Ge6S3Se2Te (P2/m)

Ge6S3Se2Te was built from Pb6S3Se2Te (P2/m; itself made from Pb2SSe by substitution) by replacing Pb by Ge.

Structure relaxed by PBEsol in the program VASP. Relaxed separately: the machine-learned potential PET-OMat-S.

Computing times, on virtual CPUs of a shared server
Method | k-points | One run
PBEsol (VASP) | 5×9×4 | 2.7 min on 16 CPUs
PET-OMat-S | n/a | under 1 s on 1 CPU
One run is the wall time to compute the 12-atom cell from scratch, at fixed geometry with those k-points, plus any analysis of its bands, orbitals and charges, which differs between methods.

A machine-learned potential finds that this structure, once disturbed, distorts and gains at least 60 meV per atom. The formation energy's elemental references include the S8 molecule.

Formation energy (eV/atom): PBEsol gives −0.186, PET-OMat-S gives −0.142
Volume per atom (Å³): PBEsol gives 21.06, PET-OMat-S gives 22.51

It has no band gap in PBEsol.

At 0 K, PET-OMat-S finds it unstable against strain.

data_Ge6S3Se2Te
_symmetry_space_group_name_H-M 'P2/m'
_symmetry_Int_Tables_number 10
_cell_length_a 6.759
_cell_length_b 3.906
_cell_length_c 9.573
_cell_angle_alpha 90
_cell_angle_beta 90.11
_cell_angle_gamma 90
loop_
_atom_site_label
_atom_site_fract_x
_atom_site_fract_y
_atom_site_fract_z
S1 0.5 0 0
S2 0.1669 0 0.6665
Se1 0.3328 0.5 0.3409
Te1 0 0.5 0
Ge1 0.1702 0 0.1789
Ge2 0.6564 0.5 0.1695
Ge3 0 0.5 0.5
Ge4 0.5 0 0.5